BaFeCoP2 (I-4m2)

The starting structure is a calculated one from the Open Quantum Materials Database.

We optimised the atoms and lattice with plane-wave r2SCAN in our DFT code, keeping the symmetry. For comparison we relaxed it with the hybrid HSE06 (our DFT code), PBEsol (our DFT code) and the machine-learned potential MACE-MPA-0.

Computing times, on virtual CPUs of a shared AMD EPYC server
Method | k-points | One run
r2SCAN (our DFT code) | 11×11×11 | 86 s on 1 CPU
r2SCAN (VASP) | 11×11×11 | not given
PBEsol (our DFT code) | 11×11×11 | 51 s on 1 CPU
r2SCAN (our DFT code, second run) | 11×11×11 | 2.5 min on 1 CPU
HSE03 (our DFT code) | 10×10×10 | 61 s on 8 CPUs
HSE06 (our DFT code) | 10×10×10 | 67 s on 8 CPUs
MACE-MPA-0 | n/a | under 1 s on 1 CPU
PBEsol+DMFT (w2dynamics) | 10×10×10 | not given
One run is the wall time to compute the 5-atom cell from scratch, at fixed geometry with those k-points, plus any analysis of its bands, orbitals and charges, which differs between methods. DMFT's k-points and times are for primitive cells, which can have fewer atoms, and one run covers its bands and all the iterations of its loop.

The properties listed below are for a state with no moment on Co or Fe. The formation energy's elemental references include orthorhombic P. HSE06 tends to make a metal's bands too wide and its moments too large, so a GGA is often nearer to measurement. The density of states is a broadened average over interpolated bands, and can be 20% or more from the value at the Fermi level itself.

The crystal is tetragonal (I-4m2). Its primitive cell in POSCAR format:
BaFeCoP2
1.0
0 -3.7402 0
3.7402 0 0
1.8701 -1.8701 6.2967
P Fe Co Ba
2 1 1 1
Direct
0.66 0.66 0.68
0.34 0.34 0.32
0.75 0.25 0.5
0.25 0.75 0.5
0 0 0

At 0 K, PBEsol finds no imaginary vibration at the zone centre.

Property | r2SCAN | HSE06 | PBEsol | MACE-MPA-0
Formation energy (eV/atom) | −0.824 | −0.541 | −0.953 | −0.828
Volume per atom (Å³) | 17.62 | 17.26 | 17.08 | 18.07
Bulk modulus (GPa) | n/a | n/a | 102 | 95
Density of states within 0.4 eV of E_F (states/eV per atom) | 0.46 | 0.27 | 0.54 | n/a
Shear modulus (GPa) | n/a | n/a | 68 | 49
Debye temperature from elasticity (K) | n/a | n/a | 427 | 369

It has no band gap in r2SCAN. It has none in HSE03 or HSE06 either. Dynamical mean-field theory (PBEsol+DMFT in w2dynamics; U = 7.3 eV and J = 0.88 eV on Co d; U = 6.6 eV and J = 0.82 eV on Fe d; a static U of 2 eV on P p) describes the paramagnet at 600 K. Such results depend on U and J, and some true Mott insulators stay metals. The paramagnet is a Fermi liquid. It has a mass enhancement of 1.2 and no large unscreened d moment.